Tetragonal RuPd4AlI2 from first principles

The starting structure is that of Pd5AlI2 (I4/mmm), with 1/5 of the Pd replaced by Ru in one ordered arrangement.

Structure relaxed by PBE+D3(BJ) in the program VASP.

Computing times, on virtual CPUs of a shared server
Method | k-points | One run
PBE+D3(BJ) (VASP) | 10×10×10 | 2.9 min on 2 CPUs
One run is the wall time to compute the 8-atom cell from scratch, at fixed geometry with those k-points, plus any analysis of its bands, orbitals and charges, which differs between methods.

The density of states is a broadened average over interpolated bands, and can be 20% or more from the value at the Fermi level itself. The formation energy's elemental references include the I2 molecule.

The crystal is tetragonal (I4/mmm). Its primitive cell in extended XYZ format, in Å:
8
Lattice="0 -3.9042 0 -3.9042 0 0 1.9521 -1.9521 -10.306" pbc="T T T"
Al -1.952 -1.952 0
Ru 0 0 0
Pd -1.952 -3.904 -8.476
Pd 0 -1.952 -8.476
Pd -1.952 -3.904 -1.83
Pd 0 -1.952 -1.83
I -1.952 -1.952 -6.469
I 0 -3.904 -3.837

Method | Formation energy (eV/atom) | Volume per atom (Å³) | Density of states at E_F (states/eV per atom)
PBE+D3(BJ) | −0.358 | 19.64 | 0.84

It has no band gap in PBE+D3(BJ), and the states at the Fermi level are mainly Pd d and Ru d.